CsLi2SeCl (I4mm)

The starting structure is a calculated one from the Alexandria database (agm005010416).

Method
We optimised the atoms and lattice with plane-wave HSE06 in VASP, keeping the symmetry. For comparison we relaxed it with r2SCAN (VASP), the machine-learned potential PET-OMAD-S and SCAN+rVV10 (VASP).

Computing times, on virtual CPUs of a shared Intel Xeon server
Method | k-points | One run
HSE06 (VASP) | 5×5×5 | 4.9 min on 4 CPUs
r2SCAN (VASP) | 6×6×6 | 1.7 min on 1 CPU
SCAN+rVV10 (VASP) | 6×6×6 | 4.3 min on 1 CPU
LAK (VASP) | 6×6×6 | 2.6 min on 1 CPU
RS-DDH (VASP) | 3×3×3 | 67 s on 1 CPU
HSE06+BSE (VASP) | 6×6×6 | 15 min on 16 CPUs
PET-OMAD-S | n/a | under 1 s on 1 CPU
One run is the wall time to compute the 5-atom cell from scratch, at fixed geometry with those k-points, plus any analysis of its bands, orbitals and charges, which differs between methods. One run of RS-DDH (VASP) leaves out the run for its permittivity. Semilocal runs correct the energies, forces and stresses of HSE06 (VASP) for a coarse k-mesh, and a single run's time leaves them out. The time of a method with +BSE in its name includes its semilocal bands and screening, but not the run whose gap it borrows.

SCAN+rVV10 is the meta-GGA SCAN with nonlocal correlation for dispersion forces. SCAN+rVV10 typically makes a semiconductor's gap 0.8 eV too narrow.

Properties
Band gap (eV): HSE06 gives 4.15, r2SCAN gives 3.80, SCAN+rVV10 gives 3.80
Formation energy (eV/atom): HSE06 gives −1.609, r2SCAN gives −1.721, PET-OMAD-S gives −1.514, SCAN+rVV10 gives −1.741
Volume per atom (Å³): HSE06 gives 26.07, r2SCAN gives 25.70, PET-OMAD-S gives 24.87, SCAN+rVV10 gives 25.08
Bulk modulus (GPa): PET-OMAD-S gives 18
Harmonic-mean hole mass (m_e): SCAN+rVV10 gives 1.90
Shear modulus (GPa): PET-OMAD-S gives 13
Debye temperature from elasticity (K): PET-OMAD-S gives 217
Highest TO phonon at Γ (cm⁻¹): PET-OMAD-S gives 408

In HSE06 the gap is indirect; the conduction edge is mainly Cl s, Cs s and Se s. LAK in the program VASP disagrees on the harmonic-mean hole mass, giving 2.50 m_e. Excitons were added by the Bethe-Salpeter equation (HSE06+BSE, in VASP), on r2SCAN bands moved rigidly to the gap of HSE06. In tests, such excitons' binding energies lay 10 to 90% above those of published calculations. The ions are held still. In a polar crystal their screening weakens the real binding, at times severalfold if it is well under 1 eV. The equation's k-mesh and limited bands can put its refractive index 5% off, or 10% near the absorption edge. HSE06's gap is often 1 to 3 eV too narrow in a wide-gap crystal, and about 1 eV in a thin film, which puts the excitons too low by as much, and an index up to 15% too high. In HSE06+BSE, the lowest direct exciton's binding energy is 0.71 eV and the mean refractive index at 589 nm is 2.05. The binding energy counts from the smallest direct gap, and that exciton is dark or weak.

Stability
At 0 K, PBEsol in the program Quantum ESPRESSO finds no imaginary vibration at the zone centre.

Structure
The crystal is tetragonal, I4mm (No. 107), with a = 4.322 Å, c = 13.961 Å. Its sites are Li 4b (0, 1/2, 0.2653); Cl 2a (0, 0, 0.6687); Se 2a (0, 0, 0.3525); Cs 2a (0, 0, 0.0010).